Sc3AsSeS (Imm2)

Sc3AsSeS was built from Sc3AsSe2 (Immm) by replacing 50% of the Se by S in an ordered pattern.

Our DFT code relaxed the cell in r2SCAN, with our DFT code's soft PAW datasets, plane waves to 500 eV, Gaussian smearing of 0.1 eV. That geometry also served for the hybrid HSE06 (our DFT code). A copy was also relaxed with PBEsol (our DFT code) and the machine-learned potential SevenNet-0.

Computing times, on virtual CPUs of a shared AMD EPYC server
Method | k-points | One run
r2SCAN (our DFT code) | 9×9×9 | 96 s on 1 CPU
r2SCAN (GPAW) | 9×9×9 | not given
PBEsol (our DFT code) | 9×9×9 | 54 s on 1 CPU
SCAN (GPAW) | 9×9×9 | not given
MS-B86bl (VASP) | 9×9×9 | not given
HSE06 (our DFT code) | 7×7×7 | 90 s on 4 CPUs
HSE12s (our DFT code) | 7×7×7 | 1.8 min on 4 CPUs
SevenNet-0 | n/a | under 1 s on 1 CPU
One run is the wall time to compute the 6-atom cell from scratch, at fixed geometry with those k-points, plus any analysis of its bands, orbitals and charges, which differs between methods.

The formation energy's elemental references include the S8 molecule. HSE06 tends to make a metal's bands too wide and its moments too large, so a GGA is often nearer to measurement. The density of states is a broadened average over interpolated bands, and can be 20% or more from the value at the Fermi level itself. The k-mesh alone can make changes of about 3% in the density of states, so its trend here is hardly resolved.

The crystal is orthorhombic (Imm2). Its primitive cell in extended XYZ format, in Å:
6
Lattice="-3.8057 0 0 0 -5.3814 0 1.9029 2.6907 5.7239" pbc="T T T"
Sc 0 0 0.14
Sc 0 0 3.782
Sc -1.903 -2.691 1.81
As -1.903 0 5.691
S -1.903 0 1.929
Se 0 -2.691 3.821

At 0 K, PBEsol finds no imaginary vibration at the zone centre.

Formation energy (eV/atom): r2SCAN gives −1.892, PBEsol gives −1.732, SevenNet-0 gives −1.661
Volume per atom (Å³): r2SCAN gives 19.54, PBEsol gives 18.84, SevenNet-0 gives 19.79
Bulk modulus (GPa): PBEsol gives 96, SevenNet-0 gives 80
Density of states at E_F (states/eV per atom): r2SCAN gives 0.45, HSE06 gives 0.36, PBEsol gives 0.44
Shear modulus (GPa): PBEsol gives 57, SevenNet-0 gives 32
Debye temperature from elasticity (K): PBEsol gives 433, SevenNet-0 gives 331
Highest phonon at Γ (cm⁻¹): PBEsol gives 314, SevenNet-0 gives 234

It has no band gap in r2SCAN, and the states at the Fermi level are mainly Sc d. It has none in HSE06 or HSE12s either.